Computed properties of TaRu2RhAl2 (P4mm)

TaRu2RhAl2 was derived from NbRu2RhAl2 (P4mm; itself made from RuAl by substitution) by replacing Nb by Ta.

We optimised the atoms and lattice with plane-wave r2SCAN in VASP, keeping the symmetry. We then ran the hybrid HSE06 (VASP) on the result. For comparison we relaxed it with PBEsol (VASP) and the machine-learned potential PET-OMat-S.

Computing times, on virtual CPUs of a shared Intel Xeon server
Method | k-points | One run
r2SCAN (VASP) | 12×12×4 | not given
r2SCAN (GPAW) | 12×12×4 | 2.8 min on 8 CPUs
PBEsol (VASP) | 12×12×4 | not given
r2SCAN+rVV10 (VASP) | 12×12×4 | not given
HSE06 (VASP) | 10×10×4 | not given
PET-OMat-S | n/a | under 1 s on 1 CPU
One run is the wall time to compute the 6-atom cell from scratch, at fixed geometry with those k-points, plus any analysis of its bands, orbitals and charges, which differs between methods. HSE06 (VASP) takes its exact exchange from every second k-point along each axis.

HSE06 tends to make a metal's bands too wide and its moments too large, so a GGA is often nearer to measurement. The density of states is a broadened average over interpolated bands, and can be 20% or more from the value at the Fermi level itself.

The crystal is tetragonal (P4mm). Its primitive cell in fractional coordinates:
a, b, c = 3.085, 3.085, 8.991 Å; α, β, γ = 90°, 90°, 90°
Al 0 0 0.3465
Al 0 0 0.652
Ta 0 0 0.0045
Ru 0.5 0.5 0.1691
Ru 0.5 0.5 0.5005
Rh 0.5 0.5 0.8275

Method | Formation energy (eV/atom) | Volume per atom (Å³) | Bulk modulus (GPa) | Density of states at E_F (states/eV per atom)
r2SCAN | −0.780 | 14.26 | n/a | 0.43
HSE06 | n/a | n/a | n/a | 0.21
PBEsol | −0.694 | 14.08 | n/a | 0.48
PET-OMat-S | −0.709 | 14.53 | 202 | n/a

It has no band gap in r2SCAN, and the states at the Fermi level are mainly Ta d, Ru d and Rh d. It has none in HSE06 either.

At 0 K, PET-OMat-S finds no imaginary vibration in a supercell of 24 atoms.